Ca2MoCuN2 (Pmmm)

This crystal was derived from Ca2IrCuN2 (Pmmm) by replacing Ir by Mo.

Method
Structure relaxed by r2SCAN in our DFT code. Also run on that structure: the hybrid HSE06 (our DFT code).

Computing times, on virtual CPUs of a shared Intel Xeon server
Method | k-points | One run
r2SCAN (our DFT code) | 10×10×5 | 88 s on 2 CPUs
MS1 (VASP) | 10×10×5 | not given
r2SCAN (our DFT code, second run) | 10×10×5 | 99 s on 1 CPU
HSE06 (our DFT code) | 8×8×4 | 2.4 min on 4 CPUs
PBEsol+DMFT (w2dynamics) | 10×10×6 | not given
One run is the wall time to compute the 6-atom cell from scratch, at fixed geometry with those k-points, plus any analysis of its bands, orbitals and charges, which differs between methods. DMFT's k-points and times are for primitive cells, which can have fewer atoms, and one run covers its bands and all the iterations of its loop.

A machine-learned potential finds that this structure, once disturbed, distorts and gains at least 104 meV per atom. r2SCAN tends to overstate a metal's moments. The plasma energy is the unscreened one, from the bands' slopes on the Fermi surface, which was sampled on a fine grid of its own, and not on the k-mesh. It is not the plasmon's energy, which is shifted by transitions between bands. Among metals that have been measured, Drude fits to optical data mostly come within 10% of such values for simple and noble metals. They are up to about 40% lower for transition metals and their compounds, and lower still for strongly correlated ones. The mean over directions is a root mean square. HSE06 tends to make a metal's bands too wide and its moments too large, so a GGA is often nearer to measurement. Bulk Ca2MoCuN2 was computed with parallel spins. At its relaxed geometry under PBEsol, the lower of two antiparallel starts ends within 15 meV per magnetic atom, so the true order is left open. That test may not hold for r2SCAN, which finds much larger moments.

Structure
data_Ca2MoCuN2
_symmetry_space_group_name_H-M 'Pmmm'
_symmetry_Int_Tables_number 47
_cell_length_a 3.644
_cell_length_b 3.922
_cell_length_c 6.907
_cell_angle_alpha 90
_cell_angle_beta 90
_cell_angle_gamma 90
loop_
_atom_site_label
_atom_site_fract_x
_atom_site_fract_y
_atom_site_fract_z
N1 0 0.5 0
N2 0.5 0 0.5
Ca1 0 0 0.2395
Cu1 0.5 0.5 0
Mo1 0.5 0.5 0.5

Properties
Property | r2SCAN | HSE06
Formation energy (eV/atom) | −0.379 | n/a
Spin moment per atom (μB) | 0.40 | 0.49
Volume per atom (Å³) | 16.46 | n/a
Drude plasma energy (mean over directions), in eV | 3.94 | n/a

It has no band gap in r2SCAN. It has none in HSE06 either. In Quantum ESPRESSO, PBEsol converged to another spin state. Dynamical mean-field theory (PBEsol+DMFT in w2dynamics; U = 3.7 eV and J = 0.53 eV on Mo d; a static U of 6 eV on N p) describes the paramagnet at 600 K. Such results depend on U and J, and some true Mott insulators stay metals. The paramagnet is a bad metal, in which d electrons of Mo scatter too strongly to form quasiparticles, so it has no mass enhancement. It has unscreened d moments of up to 2.1 μB.

Stability
At 0 K, PBEsol in our DFT code finds no imaginary vibration at the zone centre, though the machine-learned potential PET-OMat-S finds it unstable, with imaginary vibration at the zone centre (down to 68i cm⁻¹).